Relaxed structures: Ca3SnO

In Ca3SnO, a fraction x of the Sn atoms was replaced by Si. Every composition used one cell of 20 atoms with 4 of these sites, and the atoms and the lattice relaxed.

Ca3SnO (Pm-3m), relaxed in AM05 (Quantum ESPRESSO):
{"group": "Pm-3m", "cell": {"a": 4.789}, "sites": [["Ca", "3c", 0, 0.5, 0.5], ["O", "1b", 0.5, 0.5, 0.5], ["Sn", "1a", 0, 0, 0]]}

Ca3SnO (Pm-3m), relaxed in rMS-RPBEl (VASP):
{"group": "Pm-3m", "cell": {"a": 4.901}, "sites": [["Ca", "3c", 0, 0.5, 0.5], ["O", "1b", 0.5, 0.5, 0.5], ["Sn", "1a", 0, 0, 0]]}

Ca12Sn3SiO4 (Im-3m), relaxed in PBEsol (VASP):
{"group": "Im-3m", "cell": {"a": 9.501}, "sites": [["Ca", "24h", 0, 0.248, 0.248], ["O", "8c", 0.25, 0.25, 0.25], ["Si", "2a", 0, 0, 0], ["Sn", "6b", 0, 0, 0.5]]}

Ca6SnSiO2 (P4/mmm), relaxed in AM05 (Quantum ESPRESSO):
{"group": "P4/mmm", "cell": {"a": 6.696, "c": 4.722}, "sites": [["Ca", "2f", 0, 0.5, 0], ["Ca", "4k", 0.2459, 0.2459, 0.5], ["O", "2e", 0, 0.5, 0.5], ["Si", "1a", 0, 0, 0], ["Sn", "1c", 0.5, 0.5, 0]]}

Ca6SnSiO2 (P4/mmm), relaxed in rMS-RPBEl (VASP):
{"group": "P4/mmm", "cell": {"a": 6.845, "c": 4.83}, "sites": [["Ca", "2f", 0, 0.5, 0], ["Ca", "4k", 0.2459, 0.2459, 0.5], ["O", "2e", 0, 0.5, 0.5], ["Si", "1a", 0, 0, 0], ["Sn", "1c", 0.5, 0.5, 0]]}

Ca12SnSi3O4 (Im-3m), relaxed in PBEsol (VASP):
{"group": "Im-3m", "cell": {"a": 9.385}, "sites": [["Ca", "24h", 0, 0.2521, 0.2521], ["O", "8c", 0.25, 0.25, 0.25], ["Si", "6b", 0, 0, 0.5], ["Sn", "2a", 0, 0, 0]]}

Ca3SiO (Pm-3m), relaxed in r2SCAN (VASP):
{"group": "Pm-3m", "cell": {"a": 4.707}, "sites": [["Ca", "3c", 0, 0.5, 0.5], ["O", "1b", 0.5, 0.5, 0.5], ["Si", "1a", 0, 0, 0]]}

Ca3SiO (Pm-3m), relaxed in PBEsol (VASP):
{"group": "Pm-3m", "cell": {"a": 4.664}, "sites": [["Ca", "3c", 0, 0.5, 0.5], ["O", "1b", 0.5, 0.5, 0.5], ["Si", "1a", 0, 0, 0]]}

Ca3SiO (Pm-3m), relaxed in AM05 (Quantum ESPRESSO):
{"group": "Pm-3m", "cell": {"a": 4.672}, "sites": [["Ca", "3c", 0, 0.5, 0.5], ["O", "1b", 0.5, 0.5, 0.5], ["Si", "1a", 0, 0, 0]]}

Ca3SiO (Pm-3m), relaxed in rMS-RPBEl (VASP):
{"group": "Pm-3m", "cell": {"a": 4.771}, "sites": [["Ca", "3c", 0, 0.5, 0.5], ["O", "1b", 0.5, 0.5, 0.5], ["Si", "1a", 0, 0, 0]]}
